Orthorhombic Pb4S3Se from first principles

The starting structure is that of PbS (Cmcm), with 1/4 of the S replaced by Se in one ordered arrangement.

The geometry is from r2SCAN+rVV10 (VASP, 500 eV cutoff) under symmetry constraints. Single-point runs followed with the hybrid HSE06 (VASP) and revTPSS (VASP). Values from rev-vdW-DF2 (VASP) follow a separate relaxation.

Computing times, on virtual CPUs of a shared AMD EPYC server
Method | k-points | One run
r2SCAN+rVV10 (VASP) | 6×6×2 | 3.1 min on 4 CPUs
rev-vdW-DF2 (VASP) | 6×6×2 | 2.5 min on 2 CPUs
revTPSS (VASP) | 6×6×2 | 7.9 min on 1 CPU
TASK (VASP) | 6×6×2 | 5.4 min on 1 CPU
DSH (VASP) | 3×3×1 | 4.3 min on 2 CPUs
HSE06 (VASP) | 3×3×1 | 4.3 min on 2 CPUs
One run is the wall time to compute the 8-atom cell from scratch, at fixed geometry with those k-points, plus any analysis of its bands, orbitals and charges, which differs between methods. One run of DSH (VASP) leaves out the run for its permittivity.

A machine-learned potential finds that this structure, once disturbed, distorts and gains at least 37 meV per atom. Spin-orbit coupling is left out of the properties listed below, though the crystal holds Pb. The formation energy's elemental references include the S8 molecule.

Band gap (eV): r2SCAN+rVV10 gives 1.21, HSE06 gives 1.48, rev-vdW-DF2 gives 0.84, revTPSS gives 1.02
Formation energy (eV/atom): r2SCAN+rVV10 gives −0.677, rev-vdW-DF2 gives −0.594
Volume per atom (Å³): r2SCAN+rVV10 gives 26.61, rev-vdW-DF2 gives 26.75
Harmonic-mean electron mass (m_e): r2SCAN+rVV10 gives 0.238
Harmonic-mean hole mass (m_e): r2SCAN+rVV10 gives 0.27, rev-vdW-DF2 gives 0.25

In r2SCAN+rVV10 the gap is indirect; the valence edge is mainly Se p and S p; the conduction edge is mainly Pb p. TASK in the program VASP disagrees on the band gap, giving 1.86 eV.

The crystal is orthorhombic (Pmm2). Its primitive cell in fractional coordinates:
a, b, c = 4.174, 4.311, 11.831 Å; α, β, γ = 90°, 90°, 90°
S 0.5 0 0.1415
S 0.5 0.5 0.8579
S 0 0 0.6448
Se 0 0.5 0.3609
Pb 0.5 0 0.3699
Pb 0.5 0.5 0.6308
Pb 0 0 0.8706
Pb 0 0.5 0.1236